Relaxed structures: Co2Cu

In Co2Cu, every Cu atom was replaced by Mn, Rh or Pd. Each began in the structure of Co2Cu, and the atoms and the lattice relaxed within its symmetry.

Co2Rh (I4/mcm), held on the lattice of Co2Cu, spin-polarized, relaxed in PBEsol (VASP):
{"group": "I4/mcm", "cell": {"a": 5.508, "c": 4.477}, "sites": [["Co", "8h", 0.1368, 0.3632, 0], ["Rh", "4a", 0, 0, 0.25]]}
